Relaxed structures: Te

In pure Te at 1.5 GPa, every Te atom was replaced by S or Se. Each began in the structure of Te, and the atoms and the lattice relaxed at 1.5 GPa within its symmetry.

Te (P3121), at 1.5 GPa, relaxed in PBE+D3(BJ) (GPAW):
{"group": "P3_121", "cell": {"a": 4.216, "c": 5.954}, "sites": [["Te", "3a", 0, 0.2919, "2/3"]]}

S (P3121), at 1.5 GPa, relaxed in PBE+D3(BJ) (GPAW):
{"group": "P3_121", "cell": {"a": 4.058, "c": 4.447}, "sites": [["S", "3a", 0, 0.21, "2/3"]]}

Se (P3121), at 1.5 GPa, relaxed in PBE+D3(BJ) (GPAW):
{"group": "P3_121", "cell": {"a": 3.937, "c": 5.148}, "sites": [["Se", "3a", 0, 0.2575, "2/3"]]}
